Crystal record: MnPdPt2O6 (Cmmm)

The starting structure is that of MnPt3O6 (Cmmm), with the Pt on one of its sites replaced by Pd.

Method
VASP relaxed the atoms and the lattice in PBE+U, with PBE PAW potentials (O, Mn_pv, Pd, Pt), a 520 eV cutoff, Gaussian smearing of 0.05 eV, U = 3.9 eV on Mn d and 4×4×4 k-points along the computed cell's own vectors. r2SCAN was run once at that geometry, with no U, from the same starting spins. The spins are collinear and spin–orbit coupling is left out, so no moment has an orbital part. An atom's moment is the part within a sphere round it, so the atoms' moments needn't add up to the cell's. In a test, such moments on V to Ni lay typically 0.2 to 0.4 μB from measured ordered moments. In a test, a search of spin orders like the one below ended with antiparallel spins for three in four known antiferromagnets, and with parallel ones for seven in eight ferromagnets.

Computing times, on virtual CPUs of a shared Intel Xeon server
Method | k-points | Work | Runs | Total CPU time
PBE+U (VASP) | 4×4×4 | 1 cell of 20 atoms, relaxed | 8 | 74 min
r2SCAN (VASP) | 4×4×4 | 1 cell of 20 atoms, fixed geometry | 1 | 22 min
A total includes any relaxation, mostly from another method's geometry, and further runs for band edges, spin states, other properties or references, whose cells and meshes can differ.

The PBE+U formation energy is against the pure elements, each relaxed by the same method but with no U on Mn. It includes the fitted corrections of Wang et al. (2021) that the Materials Project uses: −0.687 eV for each O and −1.668 eV for each Mn. In a test on known compounds, such values lay typically 0.05 eV per atom from measured enthalpies, and over 0.18 in one case of ten. It doesn't show whether the crystal is stable against other compounds.

Structure
The crystal is orthorhombic (Cmmm). Its 20-atom cell in JSON:
{"lattice_angstrom": [[0.0, 0.0, 6.4197], [-3.6057, 5.0654, -3.2098], [-3.6057, -5.0654, 3.2098]], "species": ["O", "O", "O", "O", "O", "O", "O", "O", "O", "O", "O", "O", "Mn", "Mn", "Pd", "Pd", "Pt", "Pt", "Pt", "Pt"], "fractional": [[0.1282, 0.3386, 0.0822], [0.8718, 0.6614, 0.9178], [0.8718, 0.0822, 0.3386], [0.1282, 0.9178, 0.6614], [0.0968, 0.3468, 0.6532], [0.4032, 0.6532, 0.3468], [0.6282, 0.3386, 0.0822], [0.3718, 0.6614, 0.9178], [0.3718, 0.0822, 0.3386], [0.6282, 0.9178, 0.6614], [0.5968, 0.3468, 0.6532], [0.9032, 0.6532, 0.3468], [0.0, 0.5, 0.5], [0.5, 0.5, 0.5], [0.0, 0.0, 0.0], [0.5, 0.0, 0.0], [0.5, 0.0, 0.5], [0.0, 0.5, 0.0], [0.0, 0.0, 0.5], [0.5, 0.5, 0.0]]}

Spin moments in μB, in the same order of atoms:
PBE+U: 0.00 0.00 0.00 0.00 0.00 0.00 0.00 0.00 0.00 0.00 0.00 0.00 4.62 −4.62 0.01 −0.01 0.00 0.00 0.00 0.00
r2SCAN: 0.01 0.01 0.01 0.01 0.00 0.00 −0.01 −0.01 −0.01 −0.01 0.00 0.00 4.51 −4.51 0.01 −0.01 0.00 0.00 0.00 0.00

Results
Property | Method and value
Net spin moment of the 20-atom cell | PBE+U gives 0.00 μB, r2SCAN gives 0.00 μB
Formation energy | PBE+U gives −1.234 eV/atom
Volume | PBE+U gives 11.73 Å³ per atom

In PBE+U the state given has antiparallel spins that cancel, and a gap at the computed k-points. Its spins started with sizes of 5 μB on Mn. The cell was doubled to hold this order. The crystal was first relaxed from a start with parallel spins, and two other patterns of signs were then tried at that geometry. The lower lay 17 meV per atom of Mn below the first state, so it was relaxed in its turn and is the one given. The first had parallel spins, with a net moment of 9.99 μB for this cell. An order that wasn't tried may lie lower. The relaxation kept the symmetry of the atoms and their starting spins. Any distortions of under 0.02 Å were then averaged out.